Relaxed structures from a DFT study of O on N's site in InN (P63mc)

They can include metastable forms and reference structures, such as a clean host or a free molecule. Learned potentials proposed many of the starting structures, and made any amorphous part.

A periodic cell (In36N35O, charge +1), relaxed in r2SCAN:
72
Lattice="10.6423 0 0 5.3212 9.2165 0 0 0 11.4437" pbc="T T T"
N 7.104 2.057 2.15
N 8.865 5.111 2.15
N 7.085 8.193 2.15
O 10.644 2.049 2.151
N 3.54 2.056 2.151
N 5.321 5.118 2.151
N 12.42 5.109 2.15
N 10.644 8.192 2.157
N 14.204 8.194 2.15
In 5.322 1.024 2.848
In 8.871 7.169 2.849
In 12.418 7.168 2.849
In 1.834 0.988 2.865
In 8.809 0.989 2.867
In 3.555 4.1 2.857
In 7.087 4.101 2.857
In 10.642 4.166 2.865
In 5.323 7.157 2.857
N 1.768 1.034 5.007
N 5.327 1.031 5.014
N 8.884 1.035 5.008
N 3.552 4.101 5.021
N 7.101 4.101 5.021
N 10.647 4.09 5.008
N 5.328 7.173 5.021
N 8.874 7.174 5.015
N 12.424 7.173 5.015
In 3.555 2.056 5.713
In 7.098 2.057 5.714
In 10.648 2.055 5.73
In 5.327 5.125 5.714
In 8.871 5.128 5.713
In 12.425 5.127 5.713
In 7.1 8.194 5.713
In 10.649 8.199 5.708
In 14.198 8.194 5.713
N 3.545 2.045 7.88
N 7.097 2.046 7.881
N 10.642 2.048 7.896
N 5.32 5.119 7.879
N 8.871 5.119 7.881
N 12.413 5.119 7.881
N 7.096 8.194 7.881
N 10.643 8.192 7.876
N 14.19 8.194 7.88
In 1.778 1.02 8.572
In 5.321 1.022 8.566
In 8.864 1.02 8.572
In 3.548 4.096 8.565
In 7.093 4.097 8.565
In 10.642 4.101 8.573
In 5.321 7.165 8.565
In 8.871 7.17 8.565
In 12.414 7.169 8.566
N 5.329 1.027 10.739
N 3.555 4.101 10.735
N 7.101 4.102 10.735
N 5.33 7.17 10.736
N 8.879 7.174 10.738
N 12.422 7.174 10.739
N 1.782 1.026 10.761
N 8.875 1.028 10.761
N 10.649 4.102 10.763
In 3.563 2.06 11.421
In 7.093 2.061 11.421
In 10.65 2.052 11.35
In 5.328 5.124 11.423
In 8.865 5.131 11.421
In 12.433 5.13 11.421
In 7.102 8.185 11.421
In 10.651 8.198 11.429
In 14.2 8.185 11.421

A periodic cell (In70N69O, charge +1), relaxed in r2SCAN:
140
Lattice="10.6423 6.1444 -5.7219 3.5474 12.2887 5.7219 12.4161 -3.0722 5.7219" pbc="T T T"
N 8.884 5.126 -3.572
N 12.401 5.126 -3.572
O 10.643 8.192 -3.57
In 7.097 4.093 -2.877
In 10.643 4.084 -2.866
In 8.809 7.134 -2.858
In 12.476 7.134 -2.859
N 1.776 1.023 -0.682
N 7.102 4.1 -0.708
N 10.644 4.096 -0.7
N 14.186 4.1 -0.705
N 17.735 4.097 -0.703
N 8.882 7.175 -0.717
N 12.407 7.176 -0.717
N 15.957 7.172 -0.708
N 10.645 10.228 -0.717
N 14.191 10.24 -0.703
N 12.416 13.305 -0.707
In 10.644 2.046 -0.007
In 3.559 2.055 -0.024
In 7.098 2.051 -0.017
In 14.191 2.05 -0.011
In 5.328 5.124 -0.018
In 8.873 5.119 -0.009
In 12.415 5.12 -0.009
In 15.961 5.124 -0.016
In 19.501 5.127 -0.023
In 7.097 8.196 -0.01
In 10.645 8.193 0.004
In 14.19 8.197 -0.008
In 17.731 8.196 -0.014
In 8.869 11.263 -0.01
In 12.421 11.262 -0.007
In 15.965 11.265 -0.009
In 14.19 14.329 -0.013
N 3.535 2.058 2.148
N 1.776 5.104 2.149
N 19.524 5.131 2.15
N 5.313 -1.021 2.159
N 10.643 2.05 2.166
N 7.091 2.051 2.154
N 14.189 2.051 2.162
N 17.744 2.052 2.155
N 5.322 5.121 2.152
N 8.869 5.124 2.156
N 12.416 5.125 2.157
N 15.967 5.124 2.155
N 7.098 8.191 2.156
N 10.642 8.192 2.163
N 14.186 8.193 2.159
N 17.735 8.194 2.157
N 21.282 8.177 2.15
N 8.873 11.263 2.157
N 12.415 11.262 2.159
N 15.961 11.263 2.161
N 19.509 11.26 2.161
N 10.648 14.338 2.156
N 14.19 14.334 2.158
N 17.732 14.338 2.16
In 5.322 1.026 2.845
In 8.865 1.025 2.845
In 12.417 1.029 2.849
In 15.968 1.027 2.842
In 7.096 4.098 2.847
In 10.642 4.1 2.85
In 14.192 4.101 2.846
In 17.735 4.099 2.845
In 5.323 7.168 2.847
In 7.098 10.238 2.848
In 21.281 10.24 2.848
In 8.874 13.312 2.846
In 17.735 16.381 2.848
In 3.558 4.102 2.854
In 8.868 7.168 2.855
In 12.416 7.169 2.858
In 15.961 7.171 2.852
In 19.5 7.175 2.855
In 23.059 7.237 2.863
In 10.643 10.24 2.857
In 14.189 10.24 2.856
In 17.733 10.241 2.855
In 12.418 13.309 2.853
In 15.962 13.309 2.855
In 19.506 13.31 2.851
N 10.642 -2.049 5.041
N 8.863 1.027 5.016
N 12.417 1.026 5.04
N 15.969 1.027 5.013
N 7.094 4.097 5.017
N 10.642 4.098 5.02
N 14.191 4.098 5.017
N 17.745 4.099 5.013
N 5.322 7.166 5.016
N 8.868 7.168 5.022
N 12.416 7.168 5.025
N 15.964 7.169 5.022
N 19.512 7.169 5.021
N 3.548 10.233 5.016
N 7.097 10.238 5.018
N 10.643 10.239 5.025
N 14.192 10.241 5.027
N 17.738 10.241 5.026
N 21.287 10.235 5.018
N 8.872 13.312 5.017
N 12.418 13.312 5.023
N 15.965 13.312 5.027
N 19.511 13.312 5.023
N 23.059 13.309 5.02
In 12.417 -1.024 5.629
In 10.631 2.054 5.699
In 14.202 2.054 5.699
In 8.866 5.12 5.711
In 12.416 5.12 5.711
In 15.967 5.121 5.705
In 7.094 8.19 5.711
In 10.641 8.191 5.715
In 14.19 8.192 5.715
In 17.736 8.193 5.714
In 5.321 11.251 5.699
In 8.869 11.264 5.71
In 12.416 11.263 5.715
In 15.964 11.265 5.72
In 19.513 11.264 5.71
In 23.061 11.26 5.707
In 21.286 14.337 5.706
In 24.834 14.323 5.699
N 12.415 5.112 7.881
N 15.963 5.115 7.876
N 10.638 8.19 7.885
N 14.187 8.191 7.888
N 17.738 8.192 7.887
N 12.414 11.263 7.888
N 15.963 11.264 7.899
N 19.513 11.263 7.884
In 14.192 4.096 8.568
In 12.412 7.163 8.57
In 15.963 7.163 8.566
In 10.636 10.239 8.569
In 14.184 10.237 8.572
In 17.742 10.238 8.571

A periodic cell (In36N35O, charge +1), relaxed in HSE06:
72
Lattice="10.6423 0 0 5.3212 9.2165 0 0 0 11.4437" pbc="T T T"
N 7.104 2.057 2.15
N 8.865 5.111 2.15
N 7.085 8.193 2.15
O 10.644 2.049 2.151
N 3.54 2.056 2.151
N 5.321 5.118 2.151
N 12.42 5.109 2.15
N 10.644 8.192 2.157
N 14.204 8.194 2.15
In 5.322 1.024 2.848
In 8.871 7.169 2.849
In 12.418 7.168 2.849
In 1.834 0.988 2.865
In 8.809 0.989 2.867
In 3.555 4.1 2.857
In 7.087 4.101 2.857
In 10.642 4.166 2.865
In 5.323 7.157 2.857
N 1.768 1.034 5.007
N 5.327 1.031 5.014
N 8.884 1.035 5.008
N 3.552 4.101 5.021
N 7.101 4.101 5.021
N 10.647 4.09 5.008
N 5.328 7.173 5.021
N 8.874 7.174 5.015
N 12.424 7.173 5.015
In 3.555 2.056 5.713
In 7.098 2.057 5.714
In 10.648 2.055 5.73
In 5.327 5.125 5.714
In 8.871 5.128 5.713
In 12.425 5.127 5.713
In 7.1 8.194 5.713
In 10.649 8.199 5.708
In 14.198 8.194 5.713
N 3.545 2.045 7.88
N 7.097 2.046 7.881
N 10.642 2.048 7.896
N 5.32 5.119 7.879
N 8.871 5.119 7.881
N 12.413 5.119 7.881
N 7.096 8.194 7.881
N 10.643 8.192 7.876
N 14.19 8.194 7.88
In 1.778 1.02 8.572
In 5.321 1.022 8.566
In 8.864 1.02 8.572
In 3.548 4.096 8.565
In 7.093 4.097 8.565
In 10.642 4.101 8.573
In 5.321 7.165 8.565
In 8.871 7.17 8.565
In 12.414 7.169 8.566
N 5.329 1.027 10.739
N 3.555 4.101 10.735
N 7.101 4.102 10.735
N 5.33 7.17 10.736
N 8.879 7.174 10.738
N 12.422 7.174 10.739
N 1.782 1.026 10.761
N 8.875 1.028 10.761
N 10.649 4.102 10.763
In 3.563 2.06 11.421
In 7.093 2.061 11.421
In 10.65 2.052 11.35
In 5.328 5.124 11.423
In 8.865 5.131 11.421
In 12.433 5.13 11.421
In 7.102 8.185 11.421
In 10.651 8.198 11.429
In 14.2 8.185 11.421

A periodic cell (In36N35O, net moment 1 μB), relaxed in HSE06:
72
Lattice="10.6423 0 0 5.3212 9.2165 0 0 0 11.4437" pbc="T T T"
O 10.646 2.05 2.15
N 3.542 2.056 2.152
N 7.106 2.056 2.151
N 5.323 5.121 2.154
N 8.868 5.111 2.151
N 12.42 5.111 2.151
N 7.087 8.195 2.151
N 10.645 8.193 2.157
N 14.203 8.197 2.152
In 5.323 1.025 2.847
In 8.871 7.169 2.848
In 12.418 7.169 2.848
In 1.834 0.99 2.866
In 8.812 0.991 2.867
In 3.555 4.1 2.857
In 7.09 4.101 2.857
In 10.643 4.165 2.866
In 5.323 7.16 2.857
N 1.77 1.032 5.008
N 5.326 1.029 5.014
N 8.882 1.033 5.009
N 3.552 4.1 5.021
N 7.1 4.1 5.021
N 10.647 4.09 5.009
N 5.326 7.172 5.021
N 8.873 7.172 5.014
N 12.422 7.171 5.014
In 3.555 2.055 5.712
In 7.097 2.055 5.714
In 10.648 2.053 5.726
In 5.327 5.124 5.714
In 8.87 5.126 5.713
In 12.424 5.125 5.713
In 7.099 8.193 5.713
In 10.648 8.197 5.707
In 14.197 8.193 5.713
N 3.547 2.047 7.88
N 7.098 2.047 7.881
N 10.644 2.049 7.893
N 5.322 5.12 7.88
N 8.872 5.12 7.881
N 12.415 5.12 7.881
N 7.097 8.195 7.88
N 10.644 8.193 7.875
N 14.191 8.195 7.88
In 1.78 1.021 8.57
In 5.322 1.021 8.566
In 8.865 1.021 8.57
In 3.549 4.097 8.566
In 7.094 4.097 8.565
In 10.643 4.102 8.571
In 5.322 7.166 8.566
In 8.872 7.17 8.566
In 12.415 7.17 8.566
N 5.327 1.027 10.739
N 3.553 4.1 10.736
N 7.099 4.101 10.736
N 5.327 7.171 10.736
N 8.876 7.173 10.739
N 12.421 7.173 10.739
N 1.779 1.027 10.758
N 8.875 1.028 10.757
N 10.647 4.1 10.759
In 3.561 2.058 11.422
In 7.093 2.059 11.422
In 10.648 2.052 11.351
In 5.327 5.124 11.425
In 8.865 5.129 11.422
In 12.431 5.129 11.422
In 7.1 8.187 11.422
In 10.649 8.197 11.429
In 14.198 8.187 11.423

A periodic cell (In36N35O, charge +1), relaxed in DD-RSH-CAM:
72
Lattice="10.6423 0 0 5.3212 9.2165 0 0 0 11.4437" pbc="T T T"
N 7.104 2.057 2.15
N 8.865 5.111 2.15
N 7.085 8.193 2.15
O 10.644 2.049 2.151
N 3.54 2.056 2.151
N 5.321 5.118 2.151
N 12.42 5.109 2.15
N 10.644 8.192 2.157
N 14.204 8.194 2.15
In 5.322 1.024 2.848
In 8.871 7.169 2.849
In 12.418 7.168 2.849
In 1.834 0.988 2.865
In 8.809 0.989 2.867
In 3.555 4.1 2.857
In 7.087 4.101 2.857
In 10.642 4.166 2.865
In 5.323 7.157 2.857
N 1.768 1.034 5.007
N 5.327 1.031 5.014
N 8.884 1.035 5.008
N 3.552 4.101 5.021
N 7.101 4.101 5.021
N 10.647 4.09 5.008
N 5.328 7.173 5.021
N 8.874 7.174 5.015
N 12.424 7.173 5.015
In 3.555 2.056 5.713
In 7.098 2.057 5.714
In 10.648 2.055 5.73
In 5.327 5.125 5.714
In 8.871 5.128 5.713
In 12.425 5.127 5.713
In 7.1 8.194 5.713
In 10.649 8.199 5.708
In 14.198 8.194 5.713
N 3.545 2.045 7.88
N 7.097 2.046 7.881
N 10.642 2.048 7.896
N 5.32 5.119 7.879
N 8.871 5.119 7.881
N 12.413 5.119 7.881
N 7.096 8.194 7.881
N 10.643 8.192 7.876
N 14.19 8.194 7.88
In 1.778 1.02 8.572
In 5.321 1.022 8.566
In 8.864 1.02 8.572
In 3.548 4.096 8.565
In 7.093 4.097 8.565
In 10.642 4.101 8.573
In 5.321 7.165 8.565
In 8.871 7.17 8.565
In 12.414 7.169 8.566
N 5.329 1.027 10.739
N 3.555 4.101 10.735
N 7.101 4.102 10.735
N 5.33 7.17 10.736
N 8.879 7.174 10.738
N 12.422 7.174 10.739
N 1.782 1.026 10.761
N 8.875 1.028 10.761
N 10.649 4.102 10.763
In 3.563 2.06 11.421
In 7.093 2.061 11.421
In 10.65 2.052 11.35
In 5.328 5.124 11.423
In 8.865 5.131 11.421
In 12.433 5.13 11.421
In 7.102 8.185 11.421
In 10.651 8.198 11.429
In 14.2 8.185 11.421

A periodic cell (In36N35O, net moment 1 μB), relaxed in DD-RSH-CAM:
72
Lattice="10.6423 0 0 5.3212 9.2165 0 0 0 11.4437" pbc="T T T"
N 3.542 2.057 2.15
N 7.107 2.058 2.148
N 5.323 5.119 2.149
N 12.423 5.109 2.15
N 7.087 8.194 2.148
N 14.207 8.196 2.15
O 10.647 2.051 2.156
N 8.866 5.111 2.15
N 10.647 8.193 2.156
In 5.326 1.027 2.844
In 8.872 7.17 2.846
In 12.422 7.169 2.845
In 1.826 0.995 2.861
In 8.823 0.997 2.864
In 3.558 4.101 2.857
In 7.088 4.102 2.858
In 10.644 4.155 2.862
In 5.326 7.158 2.856
N 1.764 1.035 5.008
N 5.326 1.031 5.012
N 8.884 1.034 5.011
N 3.55 4.099 5.022
N 7.1 4.1 5.023
N 10.646 4.087 5.01
N 5.327 7.173 5.021
N 8.871 7.172 5.013
N 12.423 7.172 5.013
In 3.552 2.053 5.711
In 7.098 2.054 5.713
In 10.646 2.053 5.738
In 5.324 5.124 5.711
In 8.871 5.126 5.714
In 12.421 5.125 5.712
In 7.099 8.196 5.712
In 10.648 8.198 5.702
In 14.195 8.194 5.712
N 3.545 2.044 7.88
N 7.099 2.046 7.882
N 10.643 2.049 7.905
N 5.321 5.12 7.878
N 8.873 5.12 7.882
N 12.411 5.119 7.881
N 7.097 8.196 7.881
N 10.643 8.193 7.871
N 14.191 8.197 7.88
In 1.779 1.021 8.579
In 5.322 1.022 8.563
In 8.865 1.022 8.579
In 3.548 4.096 8.561
In 7.095 4.098 8.562
In 10.642 4.103 8.582
In 5.322 7.167 8.562
In 8.873 7.171 8.563
In 12.415 7.171 8.563
N 5.327 1.025 10.736
N 3.554 4.1 10.732
N 7.1 4.101 10.733
N 5.328 7.169 10.732
N 8.879 7.173 10.736
N 12.421 7.173 10.736
N 1.78 1.027 10.766
N 8.873 1.026 10.766
N 10.648 4.101 10.769
In 3.563 2.059 11.421
In 7.091 2.059 11.42
In 10.647 2.05 11.373
In 5.327 5.123 11.421
In 8.863 5.13 11.422
In 12.433 5.129 11.421
In 7.101 8.183 11.419
In 10.65 8.197 11.428
In 14.198 8.182 11.421
